Relaxed structures: NiAgCu3

In NiAgCu3, every Ni atom was replaced by Co or Pt. Each began in the structure of NiAgCu3, and the atoms and the lattice relaxed within its symmetry.

NiAgCu3 (R3m), spin-polarized, relaxed in HSE06 (doubtful):
{"group": "R3m", "cell": {"a": 2.674, "c": 32.033}, "sites": [["Ag", "3a", 0, 0, 0.4001], ["Cu", "3a", 0, 0, 0.2015], ["Cu", "3a", 0, 0, 0.5985], ["Cu", "3a", 0, 0, 0.8049], ["Ni", "3a", 0, 0, 0.995]]}

NiAgCu3 (R3m), spin-polarized, relaxed in HSE03 (doubtful):
{"group": "R3m", "cell": {"a": 2.675, "c": 32.049}, "sites": [["Ag", "3a", 0, 0, 0.4001], ["Cu", "3a", 0, 0, 0.2015], ["Cu", "3a", 0, 0, 0.5985], ["Cu", "3a", 0, 0, 0.8049], ["Ni", "3a", 0, 0, 0.995]]}

CoAgCu3 (R3m), spin-polarized, relaxed in PBEsol:
{"group": "R3m", "cell": {"a": 2.6, "c": 31.668}, "sites": [["Ag", "3a", 0, 0, 0.6001], ["Co", "3a", 0, 0, 0.0052], ["Cu", "3a", 0, 0, 0.1951], ["Cu", "3a", 0, 0, 0.4012], ["Cu", "3a", 0, 0, 0.7983]]}

CoAgCu3 (R3m), spin-polarized, relaxed in HSE06:
{"group": "R3m", "cell": {"a": 2.712, "c": 31.825}, "sites": [["Ag", "3a", 0, 0, 0.4006], ["Co", "3a", 0, 0, 0.995], ["Cu", "3a", 0, 0, 0.2012], ["Cu", "3a", 0, 0, 0.5979], ["Cu", "3a", 0, 0, 0.8052]]}

CoAgCu3 (R3m), spin-polarized, relaxed in HSE03:
{"group": "R3m", "cell": {"a": 2.712, "c": 31.874}, "sites": [["Ag", "3a", 0, 0, 0.4006], ["Co", "3a", 0, 0, 0.995], ["Cu", "3a", 0, 0, 0.2012], ["Cu", "3a", 0, 0, 0.5979], ["Cu", "3a", 0, 0, 0.8052]]}

PtAgCu3 (R3m), relaxed in r2SCAN:
{"group": "R3m", "cell": {"a": 2.695, "c": 32.384}, "sites": [["Ag", "3a", 0, 0, 0.4042], ["Cu", "3a", 0, 0, 0.2006], ["Cu", "3a", 0, 0, 0.5945], ["Cu", "3a", 0, 0, 0.8064], ["Pt", "3a", 0, 0, 0.9942]]}

PtAgCu3 (R3m), relaxed in PBEsol:
{"group": "R3m", "cell": {"a": 2.68, "c": 32.147}, "sites": [["Ag", "3a", 0, 0, 0.596], ["Cu", "3a", 0, 0, 0.194], ["Cu", "3a", 0, 0, 0.4053], ["Cu", "3a", 0, 0, 0.7994], ["Pt", "3a", 0, 0, 0.0053]]}

PtAgCu3 (R3m), relaxed in HSE06:
{"group": "R3m", "cell": {"a": 2.719, "c": 32.511}, "sites": [["Ag", "3a", 0, 0, 0.5964], ["Cu", "3a", 0, 0, 0.1941], ["Cu", "3a", 0, 0, 0.4048], ["Cu", "3a", 0, 0, 0.7995], ["Pt", "3a", 0, 0, 0.0053]]}

PtAgCu3 (R3m), relaxed in HSE03:
{"group": "R3m", "cell": {"a": 2.721, "c": 32.539}, "sites": [["Ag", "3a", 0, 0, 0.4036], ["Cu", "3a", 0, 0, 0.2005], ["Cu", "3a", 0, 0, 0.5952], ["Cu", "3a", 0, 0, 0.8059], ["Pt", "3a", 0, 0, 0.9947]]}

PtAgCu3 (R3m), held on the lattice of NiAgCu3, relaxed in r2SCAN:
{"group": "R3m", "cell": {"a": 2.62, "c": 31.557}, "sites": [["Ag", "3a", 0, 0, 0.4046], ["Cu", "3a", 0, 0, 0.2004], ["Cu", "3a", 0, 0, 0.5941], ["Cu", "3a", 0, 0, 0.8063], ["Pt", "3a", 0, 0, 0.9947]]}

PtAgCu3 (R3m), held on the lattice of NiAgCu3, relaxed in PBEsol:
{"group": "R3m", "cell": {"a": 2.606, "c": 31.357}, "sites": [["Ag", "3a", 0, 0, 0.5956], ["Cu", "3a", 0, 0, 0.194], ["Cu", "3a", 0, 0, 0.4057], ["Cu", "3a", 0, 0, 0.7997], ["Pt", "3a", 0, 0, 0.005]]}

PtAgCu3 (R3m), held on the lattice of NiAgCu3, relaxed in HSE06:
{"group": "R3m", "cell": {"a": 2.674, "c": 32.039}, "sites": [["Ag", "3a", 0, 0, 0.5961], ["Cu", "3a", 0, 0, 0.1941], ["Cu", "3a", 0, 0, 0.4051], ["Cu", "3a", 0, 0, 0.7996], ["Pt", "3a", 0, 0, 0.0051]]}

PtAgCu3 (R3m), held on the lattice of NiAgCu3, relaxed in HSE03:
{"group": "R3m", "cell": {"a": 2.675, "c": 32.055}, "sites": [["Ag", "3a", 0, 0, 0.4039], ["Cu", "3a", 0, 0, 0.2004], ["Cu", "3a", 0, 0, 0.5949], ["Cu", "3a", 0, 0, 0.8059], ["Pt", "3a", 0, 0, 0.9949]]}
